Relaxed structures: Ga4P3Sb

In Ga4P3Sb, every Sb atom was replaced by As or Bi. Each began in the structure of Ga4P3Sb, and the atoms and the lattice relaxed within its symmetry.

Ga4P3Sb (P-43m), relaxed in PBEsol+D3(BJ) (GPAW):
{"group": "P-43m", "cell": {"a": 5.591}, "sites": [["Ga", "4e", 0.2381, 0.2381, 0.7619], ["P", "3d", 0, 0, 0.5], ["Sb", "1b", 0.5, 0.5, 0.5]]}

Ga4P3Sb (P-43m), relaxed in vdW-DF3-opt2 (Quantum ESPRESSO):
{"group": "P-43m", "cell": {"a": 5.64}, "sites": [["Ga", "4e", 0.2377, 0.2377, 0.7623], ["P", "3d", 0, 0, 0.5], ["Sb", "1b", 0.5, 0.5, 0.5]]}

Ga4P3As (P-43m), relaxed in PBEsol+D3(BJ) (GPAW):
{"group": "P-43m", "cell": {"a": 5.488}, "sites": [["As", "1b", 0.5, 0.5, 0.5], ["Ga", "4e", 0.2459, 0.2459, 0.7541], ["P", "3d", 0, 0, 0.5]]}

Ga4P3As (P-43m), relaxed in vdW-DF3-opt2 (Quantum ESPRESSO):
{"group": "P-43m", "cell": {"a": 5.525}, "sites": [["As", "1b", 0.5, 0.5, 0.5], ["Ga", "4e", 0.2455, 0.2455, 0.7545], ["P", "3d", 0, 0, 0.5]]}

Ga4P3Bi (P-43m), relaxed in PBEsol+D3(BJ) (GPAW):
{"group": "P-43m", "cell": {"a": 5.634}, "sites": [["Bi", "1b", 0.5, 0.5, 0.5], ["Ga", "4e", 0.2348, 0.2348, 0.7652], ["P", "3d", 0, 0, 0.5]]}

Ga4P3Bi (P-43m), relaxed in vdW-DF3-opt2 (Quantum ESPRESSO):
{"group": "P-43m", "cell": {"a": 5.693}, "sites": [["Bi", "1b", 0.5, 0.5, 0.5], ["Ga", "4e", 0.2344, 0.2344, 0.7656], ["P", "3d", 0, 0, 0.5]]}

Ga4P3As (P-43m), held on the lattice of Ga4P3Sb, relaxed in PBEsol+D3(BJ) (GPAW):
{"group": "P-43m", "cell": {"a": 5.591}, "sites": [["As", "1b", 0.5, 0.5, 0.5], ["Ga", "4e", 0.246, 0.246, 0.754], ["P", "3d", 0, 0, 0.5]]}

Ga4P3As (P-43m), held on the lattice of Ga4P3Sb, relaxed in vdW-DF3-opt2 (Quantum ESPRESSO):
{"group": "P-43m", "cell": {"a": 5.64}, "sites": [["As", "1b", 0.5, 0.5, 0.5], ["Ga", "4e", 0.2457, 0.2457, 0.7543], ["P", "3d", 0, 0, 0.5]]}
